Relaxed structures: In2Ga4BP7

In In2Ga4BP7, one In atom in 4 (site 2 of 2) was replaced by Si or Pb. All runs used one cell of 28 atoms, in which the atoms and the lattice relaxed.

Si substituting for In (site 2 of 2) in In2Ga4BP7 (Cm), 1 in 4, relaxed in r2SCAN:
28
Lattice="1.0635 -3.8242 -5.2642 1.0605 3.8309 -5.2696 13.7245 1.9085 0.036" pbc="T T T"
B 15.767 1.919 -10.458
Ga 5.768 0.041 -9.823
P 13.992 1.913 -9.536
P 3.51 -0.001 -9.14
Ga 9.707 0.027 -9.004
Ga 13.548 -0.002 -8.199
P 7.489 0.148 -8.152
In 3.194 -1.907 -7.561
In 3.293 1.92 -7.533
P 11.346 -0.022 -7.339
Si 7.297 1.919 -6.764
In 7.347 -1.91 -6.714
P 14.796 -0.006 -6.195
P 14.851 3.828 -6.198
Ga 11.164 1.912 -5.989
P 5.027 -1.907 -5.851
P 5.231 1.916 -5.831
B 14.662 1.898 -5.202
P 8.886 1.913 -5.12
P 9.13 -1.913 -4.99
Ga 4.684 -0.028 -4.54
P 12.868 1.911 -4.298
P 2.408 0.008 -3.88
Ga 8.663 -0.023 -3.718
P 6.433 -0.146 -2.883
Ga 12.522 0 -2.925
P 10.317 0.014 -2.064
Ga 10.211 1.91 -0.683

Si substituting for In (site 2 of 2) in In2Ga4BP7 (Cm), 1 in 4, relaxed in PBEsol (doubtful: it relaxed to a cell whose proportions differ from the given one's by over 8%):
28
Lattice="1.0599 -3.8036 -5.2471 1.0555 3.8119 -5.254 13.6694 1.8958 0.0357" pbc="T T T"
B 15.706 1.906 -10.429
Ga 5.736 0.04 -9.794
P 13.95 1.901 -9.503
P 3.485 -0.001 -9.113
Ga 9.664 0.024 -8.979
Ga 13.501 -0.004 -8.172
P 7.453 0.144 -8.135
In 3.169 -1.895 -7.533
In 3.275 1.911 -7.507
P 11.304 -0.024 -7.321
In 7.324 -1.899 -6.691
Si 7.271 1.91 -6.744
P 14.73 -0.009 -6.158
P 14.79 3.805 -6.16
Ga 11.124 1.9 -5.97
P 5.005 -1.896 -5.842
P 5.204 1.906 -5.815
B 14.602 1.888 -5.19
P 8.858 1.901 -5.105
P 9.104 -1.903 -4.975
Ga 4.654 -0.025 -4.527
P 12.825 1.899 -4.286
P 2.384 0.009 -3.869
Ga 8.624 -0.021 -3.706
P 6.4 -0.141 -2.883
Ga 12.484 -0.001 -2.913
P 10.282 0.012 -2.06
Ga 10.184 1.899 -0.678

Pb substituting for In (site 2 of 2) in In2Ga4BP7 (Cm), 1 in 4, relaxed in r2SCAN:
28
Lattice="1.0754 -3.8363 -5.3857 1.075 3.8358 -5.3854 13.9308 1.9175 0.0449" pbc="T T T"
B 15.952 1.913 -10.636
P 14.153 1.919 -9.744
P 3.496 0.001 -9.336
Ga 9.937 0.015 -9.185
P 7.638 -0.07 -8.577
Ga 13.744 0.002 -8.353
In 3.175 1.918 -7.753
In 3.275 -1.918 -7.72
P 11.549 0.015 -7.445
Pb 7.453 1.909 -6.863
P 15.039 0.002 -6.342
P 14.984 3.831 -6.336
P 5.102 -1.916 -5.984
P 4.94 1.917 -5.991
Ga 11.485 1.92 -6.043
B 14.908 1.921 -5.237
P 9.243 -1.915 -5.118
P 9.405 1.918 -4.989
Ga 4.715 -0.006 -4.693
Ga 4.701 3.842 -4.705
P 13.13 1.916 -4.329
P 2.448 -0.001 -3.944
Ga 8.852 -0.013 -3.796
P 6.564 0.06 -3.18
Ga 12.642 -0.003 -2.97
P 10.456 -0.013 -2.059
In 6.374 1.917 -1.52
Ga 10.329 1.919 -0.695

Pb substituting for In (site 2 of 2) in In2Ga4BP7 (Cm), 1 in 4, relaxed in PBEsol (doubtful: it relaxed to a cell whose proportions differ from the given one's by over 8%):
28
Lattice="1.0699 -3.8245 -5.3425 1.0697 3.8264 -5.3439 13.8803 1.9123 0.048" pbc="T T T"
B 15.897 1.908 -10.571
P 14.12 1.915 -9.662
P 3.468 -0.001 -9.264
Ga 9.895 0.018 -9.107
P 7.603 -0.071 -8.5
Ga 13.71 0.004 -8.283
In 3.241 -1.911 -7.655
In 3.144 1.915 -7.691
P 11.515 0.011 -7.391
Pb 7.415 1.909 -6.814
P 14.975 0.003 -6.262
P 14.921 3.823 -6.258
Ga 11.454 1.917 -6.002
P 5.078 -1.911 -5.938
P 4.928 1.912 -5.945
B 14.852 1.918 -5.217
P 9.221 -1.91 -5.074
P 9.35 1.913 -4.977
Ga 4.668 3.836 -4.658
Ga 4.681 -0.01 -4.646
P 13.094 1.914 -4.293
P 2.422 0.002 -3.915
Ga 8.816 -0.013 -3.762
P 6.536 0.066 -3.148
Ga 12.616 -0.001 -2.946
P 10.429 -0.007 -2.049
In 6.352 1.912 -1.487
Ga 10.312 1.913 -0.683
